Relaxed structures: In2GaPAs2

In In2GaPAs2, one In atom in 8 (next to 4 As) was replaced by Mg, Cd or Pb. All runs used one cell of 24 atoms, in which the atoms and the lattice relaxed.

Mg substituting for In (next to 4 As) in In2GaPAs2 (P3m1), 1 in 8, relaxed in PBEsol (VASP):
{"group": "P3m1", "cell": {"a": 8.229, "c": 10.308}, "sites": [["As", "1a", 0, 0, 0.6693], ["As", "1c", "2/3", "1/3", 0.3184], ["As", "3d", 0.1606, 0.3212, 0.3149], ["As", "3d", 0.5007, 0.0015, 0.6632], ["Ga", "1c", "2/3", "1/3", 0.081], ["Ga", "3d", 0.1676, 0.3353, 0.0791], ["In", "1b", "1/3", "2/3", 0.7625], ["In", "3d", 0.0074, 0.5037, 0.408], ["In", "3d", 0.3323, 0.1662, 0.7671], ["Mg", "1a", 0, 0, 0.4227], ["P", "1b", "1/3", "2/3", 0.0093], ["P", "3d", 0.335, 0.1675, 0.0133]]}

Cd substituting for In (next to 4 As) in In2GaPAs2 (P3m1), 1 in 8, relaxed in PBEsol (VASP):
{"group": "P3m1", "cell": {"a": 8.254, "c": 10.29}, "sites": [["As", "1a", 0, 0, 0.6685], ["As", "1c", "2/3", "1/3", 0.3177], ["As", "3d", 0.1638, 0.3276, 0.315], ["As", "3d", 0.5007, 0.0014, 0.6649], ["Cd", "1a", 0, 0, 0.4195], ["Ga", "1c", "2/3", "1/3", 0.0797], ["Ga", "3d", 0.1676, 0.3352, 0.0782], ["In", "1b", "1/3", "2/3", 0.7618], ["In", "3d", 0.004, 0.502, 0.4103], ["In", "3d", 0.3322, 0.1661, 0.7662], ["P", "1b", "1/3", "2/3", 0.0091], ["P", "3d", 0.3345, 0.1672, 0.0134]]}

Pb substituting for In (next to 4 As) in In2GaPAs2 (P3m1), 1 in 8, relaxed in PBEsol (VASP):
{"group": "P3m1", "cell": {"a": 8.352, "c": 10.297}, "sites": [["As", "1a", 0, 0, 0.6791], ["As", "1c", "2/3", "1/3", 0.3163], ["As", "3d", 0.1732, 0.3464, 0.312], ["As", "3d", 0.5004, 0.0008, 0.6685], ["Ga", "1c", "2/3", "1/3", 0.0772], ["Ga", "3d", 0.1674, 0.3349, 0.0727], ["In", "1b", "1/3", "2/3", 0.7613], ["In", "3d", 0.3366, 0.1683, 0.7669], ["In", "3d", 0.5019, 0.0037, 0.4141], ["P", "1b", "1/3", "2/3", 0.0087], ["P", "3d", 0.3342, 0.1671, 0.0146], ["Pb", "1a", 0, 0, 0.4111]]}
